Relaxed structures: TaMoS2Te2

One point defect at a time was put into TaMoS2Te2: Mo vacancy; Mo-on-Ta antisite; Cu interstitial. The perfect cell has 24 atoms. Its lattice was held, and the atoms relaxed.

A neutral Mo vacancy in TaMoS2Te2 (P-6m2), 24-atom cell, relaxed in PBE+D3(BJ) (VASP):
{"group": "P-6m2", "cell": {"a": 6.562, "c": 13.263}, "sites": [["Mo", "3j", 0.5059, 0.0117, 0], ["S", "2h", "1/3", "2/3", 0.1122], ["S", "6n", 0.3437, 0.1718, 0.1147], ["Ta", "1d", "1/3", "2/3", 0.5], ["Ta", "3k", 0.334, 0.167, 0.5], ["Te", "2g", 0, 0, 0.3436], ["Te", "6n", 0.0002, 0.5001, 0.3414]]}

A neutral Mo-on-Ta antisite in TaMoS2Te2 (P-6m2), 24-atom cell, relaxed in PBE+D3(BJ) (VASP):
{"group": "P-6m2", "cell": {"a": 6.562, "c": 13.263}, "sites": [["Mo", "1b", 0, 0, 0.5], ["Mo", "1e", "2/3", "1/3", 0], ["Mo", "3j", 0.1666, 0.3333, 0], ["S", "2g", 0, 0, 0.1149], ["S", "6n", 0.0002, 0.5001, 0.1149], ["Ta", "3k", 0.0041, 0.5021, 0.5], ["Te", "2i", "2/3", "1/3", 0.3432], ["Te", "6n", 0.1645, 0.329, 0.3484]]}

A neutral Cu interstitial in TaMoS2Te2 (P-6m2), 24-atom cell, relaxed in PBE+D3(BJ) (VASP):
{"group": "P3m1", "cell": {"a": 6.562, "c": 13.263}, "sites": [["Cu", "1c", "2/3", "1/3", 0.8164], ["Mo", "1c", "2/3", "1/3", 0.0149], ["Mo", "3d", 0.1646, 0.3293, 0.0152], ["S", "1a", 0, 0, 0.1303], ["S", "1a", 0, 0, 0.8995], ["S", "3d", 0.0124, 0.5062, 0.8998], ["S", "3d", 0.5008, 0.0017, 0.1291], ["Ta", "1a", 0, 0, 0.5016], ["Ta", "3d", 0.0176, 0.5088, 0.5008], ["Te", "1c", "2/3", "1/3", 0.3547], ["Te", "1c", "2/3", "1/3", 0.6361], ["Te", "3d", 0.1653, 0.3307, 0.3446], ["Te", "3d", 0.1663, 0.3327, 0.6593]]}
